Relaxed structures: In3GaN3As

In strained In3GaN3As, one N atom in 12 (site 2 of 3) was replaced by C, O or S. All runs used one cell of 32 atoms, in which the atoms and the lattice normal to the strained plane relaxed.

In3GaN3As (Cm), under +1% of biaxial strain in the (11-20) plane (on the ordered crystal's own axes), relaxed in PBEsol:
{"group": "Cm", "cell": {"a": 6.245, "b": 3.526, "c": 12.427, "beta": 90.0}, "sites": [["As", "2a", 0.1595, 0.5, 0.6667], ["Ga", "2a", 0.1713, 0.5, 0.4613], ["In", "2a", 0.1651, 0.5, 0.0177], ["In", "2a", 0.3307, 0, 0.789], ["In", "2a", 0.3355, 0, 0.2471], ["N", "2a", 0.1656, 0.5, 0.1921], ["N", "2a", 0.3347, 0, 0.9606], ["N", "2a", 0.3374, 0, 0.4255]]}

C substituting for N (site 2 of 3) in In3GaN3As (Cm), under +1% of biaxial strain in the (11-20) plane (on the ordered crystal's own axes), 1 in 12, relaxed in PBEsol:
32
Lattice="0 0 7.0545 0 -6.2446 3.5272 12.4266 0 -3.5272" pbc="T T T"
In 9.368 -1.013 -1.764
In 9.365 -4.163 0.017
Ga 6.695 -2.067 -0.009
N 10.03 -2.097 -0.006
In 12.188 -2.1 -0.009
Ga 6.732 -5.183 1.764
C 10.019 -5.216 1.764
In 12.176 -5.213 1.764
In 2.63 -1.056 1.764
N 0.519 -1.043 1.764
N 7.144 -1.026 1.764
In 9.376 -1.03 1.764
N 0.527 -4.153 3.52
In 2.641 -4.162 3.512
In 9.365 -4.163 3.511
N 7.117 -4.134 3.544
As 4.14 -2.098 3.543
Ga 6.695 -2.067 3.536
N 10.03 -2.097 3.533
In 12.188 -2.1 3.536
As 4.134 -5.238 5.291
Ga 6.685 -5.169 5.291
N 10.03 -5.207 5.291
In 12.186 -5.203 5.291
N 0.474 -1.034 5.291
In 2.598 -1.035 5.291
N 7.123 -1.047 5.291
N 7.117 -4.134 7.038
As 4.14 -2.098 7.039
N 0.527 -4.153 7.061
In 2.641 -4.162 7.07
As 4.16 -5.254 8.818
